Relaxed structures: Be2CdHgTe4

In Be2CdHgTe4, every Te atom was replaced by S or Se. Each began in the structure of Be2CdHgTe4, and the atoms and the lattice relaxed within its symmetry.

Be2CdHgS4 (I-4), relaxed in PBEsol:
{"group": "I-4", "cell": {"a": 5.418, "c": 10.177}, "sites": [["Be", "2a", 0, 0, 0], ["Be", "2d", 0, 0.5, 0.75], ["Cd", "2c", 0, 0.5, 0.25], ["Hg", "2b", 0, 0, 0.5], ["S", "8g", 0.1845, 0.7521, 0.8741]]}

Be2CdHgSe4 (I-4), relaxed in PBEsol:
{"group": "I-4", "cell": {"a": 5.681, "c": 10.784}, "sites": [["Be", "2a", 0, 0, 0], ["Be", "2d", 0, 0.5, 0.75], ["Cd", "2c", 0, 0.5, 0.25], ["Hg", "2b", 0, 0, 0.5], ["Se", "8g", 0.1893, 0.7521, 0.8741]]}
